Relaxed structures: TiSi

In TiSi, one Ti atom in 16 was replaced by Zr or Ta. All runs used one cell of 32 atoms, in which the atoms and the lattice relaxed.

Zr substituting for Ti in TiSi (Cmmm), 1 in 16, relaxed in PBEsol (VASP):
{"group": "Fmmm", "cell": {"a": 8.33, "b": 14.522, "c": 15.177}, "sites": [["Si", "16j", 0.25, 0.25, 0.1256], ["Si", "16m", 0, 0.1243, 0.1264], ["Si", "16m", 0, 0.1297, 0.3738], ["Si", "16n", 0.2374, 0, 0.1261], ["Ti", "4a", 0, 0, 0], ["Ti", "8c", 0, 0.25, 0.25], ["Ti", "8h", 0, 0.2494, 0.5], ["Ti", "8i", 0, 0, 0.2557], ["Ti", "16k", 0.25, 0.1255, 0.25], ["Ti", "16o", 0.2444, 0.1272, 0], ["Zr", "4b", 0, 0, 0.5]]}

Ta substituting for Ti in TiSi (Cmmm), 1 in 16, relaxed in PBEsol (VASP):
{"group": "Fmmm", "cell": {"a": 8.35, "b": 14.377, "c": 15.149}, "sites": [["Si", "16j", 0.25, 0.25, 0.1251], ["Si", "16m", 0, 0.1247, 0.1254], ["Si", "16m", 0, 0.1264, 0.3743], ["Si", "16n", 0.2455, 0, 0.1254], ["Ta", "4b", 0, 0, 0.5], ["Ti", "4a", 0, 0, 0], ["Ti", "8c", 0, 0.25, 0.25], ["Ti", "8h", 0, 0.2493, 0.5], ["Ti", "8i", 0, 0, 0.252], ["Ti", "16k", 0.25, 0.125, 0.25], ["Ti", "16o", 0.248, 0.1252, 0]]}
